Relaxed structures: ThSi2

One point defect at a time was put into ThSi2: Si vacancy; Th vacancy; Si interstitial. The perfect cell has 24 atoms. Its lattice was held, and the atoms relaxed.

A neutral Si vacancy in ThSi2 (P6/mmm), 24-atom cell, relaxed in r2SCAN:
{"group": "P-6m2", "cell": {"a": 8.225, "c": 8.355}, "sites": [["Si", "1c", "1/3", "2/3", 0], ["Si", "1d", "1/3", "2/3", 0.5], ["Si", "1f", "2/3", "1/3", 0.5], ["Si", "3j", 0.1654, 0.3308, 0], ["Si", "3j", 0.3449, 0.1725, 0], ["Si", "3k", 0.1664, 0.3327, 0.5], ["Si", "3k", 0.3324, 0.1662, 0.5], ["Th", "2g", 0, 0, 0.2518], ["Th", "6n", 0.0031, 0.5016, 0.2538]]}

A neutral Si vacancy in ThSi2 (P6/mmm), 24-atom cell, relaxed in PBEsol:
{"group": "P-6m2", "cell": {"a": 8.182, "c": 8.235}, "sites": [["Si", "1b", 0, 0, 0.5], ["Si", "1e", "2/3", "1/3", 0], ["Si", "1f", "2/3", "1/3", 0.5], ["Si", "3j", 0.004, 0.502, 0], ["Si", "3j", 0.1581, 0.3163, 0], ["Si", "3k", 0.0006, 0.5003, 0.5], ["Si", "3k", 0.1671, 0.3343, 0.5], ["Th", "2h", "1/3", "2/3", 0.2509], ["Th", "6n", 0.3361, 0.1681, 0.2533]]}

A neutral Th vacancy in ThSi2 (P6/mmm), 24-atom cell, relaxed in r2SCAN:
{"group": "P6/mmm", "cell": {"a": 8.225, "c": 8.355}, "sites": [["Si", "4h", "1/3", "2/3", 0.2522], ["Si", "12o", 0.1661, 0.3321, 0.2456], ["Th", "1b", 0, 0, 0.5], ["Th", "3f", 0, 0.5, 0], ["Th", "3g", 0, 0.5, 0.5]]}

A neutral Th vacancy in ThSi2 (P6/mmm), 24-atom cell, relaxed in PBEsol:
{"group": "P6/mmm", "cell": {"a": 8.182, "c": 8.235}, "sites": [["Si", "4h", "1/3", "2/3", 0.2522], ["Si", "12o", 0.166, 0.3321, 0.2452], ["Th", "1b", 0, 0, 0.5], ["Th", "3f", 0, 0.5, 0], ["Th", "3g", 0, 0.5, 0.5]]}

A neutral Si interstitial in ThSi2 (P6/mmm), 24-atom cell, relaxed in r2SCAN:
{"group": "Amm2", "cell": {"a": 8.355, "b": 8.225, "c": 14.246}, "sites": [["Si", "2b", 0.5, 0, 0.7642], ["Si", "4c", 0.2304, 0, 0.1634], ["Si", "4c", 0.2311, 0, 0.3373], ["Si", "4c", 0.2387, 0, 0.8386], ["Si", "4c", 0.2492, 0, 0.6683], ["Si", "8f", 0.2491, 0.2464, 0.419], ["Si", "8f", 0.2506, 0.2497, 0.0844], ["Th", "2a", 0, 0, 0.5052], ["Th", "2a", 0, 0, 0.9994], ["Th", "2b", 0.5, 0, 0.5049], ["Th", "2b", 0.5, 0, 0.9918], ["Th", "4d", 0, 0.2466, 0.7514], ["Th", "4e", 0.5, 0.1834, 0.2484]]}

A neutral Si interstitial in ThSi2 (P6/mmm), 24-atom cell, relaxed in PBEsol:
{"group": "Amm2", "cell": {"a": 8.235, "b": 8.182, "c": 14.171}, "sites": [["Si", "2b", 0.5, 0, 0.7239], ["Si", "4c", 0.2288, 0, 0.3372], ["Si", "4c", 0.2297, 0, 0.1644], ["Si", "4c", 0.2317, 0, 0.6603], ["Si", "4c", 0.2539, 0, 0.8303], ["Si", "8f", 0.2496, 0.2456, 0.0817], ["Si", "8f", 0.2513, 0.249, 0.916], ["Th", "2a", 0, 0, 0.5002], ["Th", "2a", 0, 0, 0.9946], ["Th", "2b", 0.5, 0, 0.5072], ["Th", "2b", 0.5, 0, 0.9986], ["Th", "4d", 0, 0.2457, 0.7496], ["Th", "4e", 0.5, 0.1855, 0.2539]]}
